Relaxed structures: MgCd4Se2Te3

In MgCd4Se2Te3, every Cd atom was replaced by Zn, Hg or Pb. Each began in the structure of MgCd4Se2Te3, and the atoms and the lattice relaxed within its symmetry.

MgCd4Se2Te3 (R3m), relaxed in OFR2 (VASP):
{"group": "R3m", "cell": {"a": 4.467, "c": 54.638}, "sites": [["Cd", "3a", 0, 0, 0.2001], ["Cd", "3a", 0, 0, 0.4012], ["Cd", "3a", 0, 0, 0.5959], ["Cd", "3a", 0, 0, 0.8047], ["Mg", "3a", 0, 0, 0.9981], ["Se", "3a", 0, 0, 0.2485], ["Se", "3a", 0, 0, 0.8529], ["Te", "3a", 0, 0, 0.0488], ["Te", "3a", 0, 0, 0.4524], ["Te", "3a", 0, 0, 0.6474]]}

MgCd4Se2Te3 (R3m), relaxed in HISS (our DFT code):
{"group": "R3m", "cell": {"a": 4.485, "c": 54.954}, "sites": [["Cd", "3a", 0, 0, 0.1953], ["Cd", "3a", 0, 0, 0.4042], ["Cd", "3a", 0, 0, 0.5987], ["Cd", "3a", 0, 0, 0.7999], ["Mg", "3a", 0, 0, 0.0018], ["Se", "3a", 0, 0, 0.1472], ["Se", "3a", 0, 0, 0.7517], ["Te", "3a", 0, 0, 0.3527], ["Te", "3a", 0, 0, 0.5475], ["Te", "3a", 0, 0, 0.951]]}

MgZn4Se2Te3 (R3m), relaxed in OFR2 (VASP):
{"group": "R3m", "cell": {"a": 4.205, "c": 51.966}, "sites": [["Mg", "3a", 0, 0, 0.0009], ["Se", "3a", 0, 0, 0.1476], ["Se", "3a", 0, 0, 0.7537], ["Te", "3a", 0, 0, 0.3565], ["Te", "3a", 0, 0, 0.5457], ["Te", "3a", 0, 0, 0.9475], ["Zn", "3a", 0, 0, 0.1945], ["Zn", "3a", 0, 0, 0.407], ["Zn", "3a", 0, 0, 0.596], ["Zn", "3a", 0, 0, 0.8008]]}

MgZn4Se2Te3 (R3m), relaxed in HISS (our DFT code):
{"group": "R3m", "cell": {"a": 4.229, "c": 52.286}, "sites": [["Mg", "3a", 0, 0, 0.9991], ["Se", "3a", 0, 0, 0.2463], ["Se", "3a", 0, 0, 0.8523], ["Te", "3a", 0, 0, 0.0524], ["Te", "3a", 0, 0, 0.4542], ["Te", "3a", 0, 0, 0.6437], ["Zn", "3a", 0, 0, 0.1993], ["Zn", "3a", 0, 0, 0.4039], ["Zn", "3a", 0, 0, 0.5932], ["Zn", "3a", 0, 0, 0.8055]]}

MgHg4Se2Te3 (R3m), relaxed in OFR2 (VASP):
{"group": "R3m", "cell": {"a": 4.5, "c": 54.861}, "sites": [["Hg", "3a", 0, 0, 0.1999], ["Hg", "3a", 0, 0, 0.4011], ["Hg", "3a", 0, 0, 0.5965], ["Hg", "3a", 0, 0, 0.8041], ["Mg", "3a", 0, 0, 0.998], ["Se", "3a", 0, 0, 0.2487], ["Se", "3a", 0, 0, 0.8526], ["Te", "3a", 0, 0, 0.0488], ["Te", "3a", 0, 0, 0.4521], ["Te", "3a", 0, 0, 0.6482]]}

MgHg4Se2Te3 (R3m), relaxed in HISS (our DFT code):
{"group": "R3m", "cell": {"a": 4.493, "c": 54.895}, "sites": [["Hg", "3a", 0, 0, 0.1999], ["Hg", "3a", 0, 0, 0.4014], ["Hg", "3a", 0, 0, 0.5964], ["Hg", "3a", 0, 0, 0.8039], ["Mg", "3a", 0, 0, 0.9983], ["Se", "3a", 0, 0, 0.2485], ["Se", "3a", 0, 0, 0.8524], ["Te", "3a", 0, 0, 0.0492], ["Te", "3a", 0, 0, 0.4524], ["Te", "3a", 0, 0, 0.6477]]}

MgPb4Se2Te3 (R3m), unstable to distortion according to a learned potential, relaxed in r2SCAN (our DFT code):
{"group": "R3m", "cell": {"a": 4.499, "c": 69.369}, "sites": [["Mg", "3a", 0, 0, 0.9989], ["Pb", "3a", 0, 0, 0.2037], ["Pb", "3a", 0, 0, 0.3972], ["Pb", "3a", 0, 0, 0.6028], ["Pb", "3a", 0, 0, 0.8042], ["Se", "3a", 0, 0, 0.2505], ["Se", "3a", 0, 0, 0.8514], ["Te", "3a", 0, 0, 0.0408], ["Te", "3a", 0, 0, 0.4474], ["Te", "3a", 0, 0, 0.6531]]}

MgPb4Se2Te3 (R3m), unstable to distortion according to a learned potential, relaxed in PBEsol (our DFT code):
{"group": "R3m", "cell": {"a": 4.479, "c": 67.782}, "sites": [["Mg", "3a", 0, 0, 0.0011], ["Pb", "3a", 0, 0, 0.1954], ["Pb", "3a", 0, 0, 0.3974], ["Pb", "3a", 0, 0, 0.6021], ["Pb", "3a", 0, 0, 0.7962], ["Se", "3a", 0, 0, 0.1488], ["Se", "3a", 0, 0, 0.75], ["Te", "3a", 0, 0, 0.3477], ["Te", "3a", 0, 0, 0.5525], ["Te", "3a", 0, 0, 0.9588]]}

MgPb4Se2Te3 (R3m), unstable to distortion according to a learned potential, relaxed in OFR2 (VASP):
{"group": "R3m", "cell": {"a": 4.451, "c": 68.271}, "sites": [["Mg", "3a", 0, 0, 0.001], ["Pb", "3a", 0, 0, 0.1955], ["Pb", "3a", 0, 0, 0.3971], ["Pb", "3a", 0, 0, 0.6023], ["Pb", "3a", 0, 0, 0.7961], ["Se", "3a", 0, 0, 0.1489], ["Se", "3a", 0, 0, 0.7499], ["Te", "3a", 0, 0, 0.3473], ["Te", "3a", 0, 0, 0.5527], ["Te", "3a", 0, 0, 0.9591]]}

MgPb4Se2Te3 (R3m), unstable to distortion according to a learned potential, relaxed in HISS (our DFT code):
{"group": "R3m", "cell": {"a": 4.472, "c": 69.75}, "sites": [["Mg", "3a", 0, 0, 0.001], ["Pb", "3a", 0, 0, 0.1961], ["Pb", "3a", 0, 0, 0.3973], ["Pb", "3a", 0, 0, 0.6031], ["Pb", "3a", 0, 0, 0.7965], ["Se", "3a", 0, 0, 0.1485], ["Se", "3a", 0, 0, 0.7493], ["Te", "3a", 0, 0, 0.3467], ["Te", "3a", 0, 0, 0.5525], ["Te", "3a", 0, 0, 0.959]]}

MgZn4Se2Te3 (R3m), held on the lattice of MgCd4Se2Te3, relaxed in r2SCAN (our DFT code):
{"group": "R3m", "cell": {"a": 4.506, "c": 55.112}, "sites": [["Mg", "3a", 0, 0, 0.9983], ["Se", "3a", 0, 0, 0.2459], ["Se", "3a", 0, 0, 0.8518], ["Te", "3a", 0, 0, 0.0528], ["Te", "3a", 0, 0, 0.4545], ["Te", "3a", 0, 0, 0.644], ["Zn", "3a", 0, 0, 0.1996], ["Zn", "3a", 0, 0, 0.404], ["Zn", "3a", 0, 0, 0.5936], ["Zn", "3a", 0, 0, 0.8053]]}

MgZn4Se2Te3 (R3m), held on the lattice of MgCd4Se2Te3, relaxed in PBEsol (our DFT code):
{"group": "R3m", "cell": {"a": 4.467, "c": 54.679}, "sites": [["Mg", "3a", 0, 0, 0.0015], ["Se", "3a", 0, 0, 0.1482], ["Se", "3a", 0, 0, 0.7542], ["Te", "3a", 0, 0, 0.3563], ["Te", "3a", 0, 0, 0.5454], ["Te", "3a", 0, 0, 0.9467], ["Zn", "3a", 0, 0, 0.1947], ["Zn", "3a", 0, 0, 0.4066], ["Zn", "3a", 0, 0, 0.5958], ["Zn", "3a", 0, 0, 0.8006]]}

MgZn4Se2Te3 (R3m), held on the lattice of MgCd4Se2Te3, relaxed in OFR2 (VASP):
{"group": "R3m", "cell": {"a": 4.467, "c": 54.636}, "sites": [["Mg", "3a", 0, 0, 0.0016], ["Se", "3a", 0, 0, 0.1481], ["Se", "3a", 0, 0, 0.754], ["Te", "3a", 0, 0, 0.3561], ["Te", "3a", 0, 0, 0.5455], ["Te", "3a", 0, 0, 0.9471], ["Zn", "3a", 0, 0, 0.1947], ["Zn", "3a", 0, 0, 0.4066], ["Zn", "3a", 0, 0, 0.5959], ["Zn", "3a", 0, 0, 0.8004]]}

MgZn4Se2Te3 (R3m), held on the lattice of MgCd4Se2Te3, relaxed in HISS (our DFT code):
{"group": "R3m", "cell": {"a": 4.485, "c": 54.95}, "sites": [["Mg", "3a", 0, 0, 0.0016], ["Se", "3a", 0, 0, 0.1482], ["Se", "3a", 0, 0, 0.754], ["Te", "3a", 0, 0, 0.356], ["Te", "3a", 0, 0, 0.5456], ["Te", "3a", 0, 0, 0.9472], ["Zn", "3a", 0, 0, 0.1947], ["Zn", "3a", 0, 0, 0.4064], ["Zn", "3a", 0, 0, 0.596], ["Zn", "3a", 0, 0, 0.8004]]}
